Relaxed structures: Ba2CaMoO6

Films of Ba2CaMoO6 with (110) faces were cut to different thicknesses. Each has the bulk's composition, and bare surfaces. The in-plane lattice was held at the bulk's, and all atoms relaxed.

The (110) surface of Ba2CaMoO6 (Fm-3m), 5.9 Å film, relaxed in PBEsol (GPAW):
20
Lattice="5.9055 0 0 0 8.3516 0 0 0 18.6608" pbc="T T F"
O 1.509 0 6.775
O 4.397 0 6.775
Mo 2.953 0 7.8
Ca 2.953 4.176 7.774
O 2.953 1.939 7.956
O 2.953 6.412 7.956
Ba 0 1.884 8.099
Ba 0 6.468 8.099
O 1.336 4.176 9.192
O 4.569 4.176 9.192
O 1.616 0 9.469
O 4.289 0 9.469
Ba 2.953 2.292 10.561
Ba 2.953 6.06 10.561
O 0 2.237 10.704
O 0 6.115 10.704
Ca 0 0 10.886
Mo 0 4.176 10.861
O 1.444 4.176 11.886
O 4.461 4.176 11.886

The (110) surface of Ba2CaMoO6 (Fm-3m), 8.9 Å film, relaxed in PBEsol (GPAW):
30
Lattice="5.9055 0 0 0 8.3516 0 0 0 21.611" pbc="T T F"
O 1.507 0 6.593
O 4.398 0 6.593
Mo 2.953 0 7.625
O 2.953 1.94 7.881
O 2.953 6.411 7.881
Ba 0 1.806 8.014
Ca 2.953 4.176 8.005
Ba 0 6.546 8.014
O 1.576 0 9.231
O 4.329 0 9.231
O 1.323 4.176 9.412
O 4.582 4.176 9.412
Ca 0 0 10.806
Ba 2.953 1.877 10.806
O 0 2.268 10.806
Mo 0 4.176 10.806
O 0 6.083 10.806
Ba 2.953 6.474 10.806
O 1.323 4.176 12.199
O 4.582 4.176 12.199
O 1.576 0 12.38
O 4.329 0 12.38
Ba 0 1.806 13.597
Ca 2.953 4.176 13.606
Ba 0 6.546 13.597
O 2.953 1.94 13.73
O 2.953 6.411 13.73
Mo 2.953 0 13.986
O 1.507 0 15.018
O 4.398 0 15.018

The (110) surface of Ba2CaMoO6 (Fm-3m), 11.8 Å film, relaxed in PBEsol (GPAW):
40
Lattice="5.9055 0 0 0 8.3516 0 0 0 24.5613" pbc="T T F"
O 1.513 0 6.675
O 4.393 0 6.675
Mo 2.953 0 7.712
O 2.953 1.936 7.947
Ca 2.953 4.176 7.882
O 2.953 6.416 7.947
Ba 0 1.816 8.067
Ba 0 6.535 8.067
O 1.296 4.176 9.249
O 4.61 4.176 9.249
O 1.588 0 9.343
O 4.317 0 9.343
Ba 2.953 2.001 10.704
Mo 0 4.176 10.732
Ba 2.953 6.35 10.704
O 0 2.263 10.757
O 0 6.089 10.757
Ca 0 0 10.936
O 1.394 4.176 11.982
O 4.512 4.176 11.982
O 1.559 0 12.58
O 4.347 0 12.58
Ca 2.953 4.176 13.625
Mo 2.953 0 13.83
O 2.953 1.913 13.805
O 2.953 6.439 13.805
Ba 0 2.175 13.857
Ba 0 6.177 13.857
O 1.365 4.176 15.218
O 4.541 4.176 15.218
O 1.657 0 15.312
O 4.249 0 15.312
Ba 2.953 2.359 16.494
Ba 2.953 5.992 16.494
O 0 2.24 16.615
O 0 6.111 16.615
Ca 0 0 16.679
Mo 0 4.176 16.849
O 1.44 4.176 17.886
O 4.466 4.176 17.886
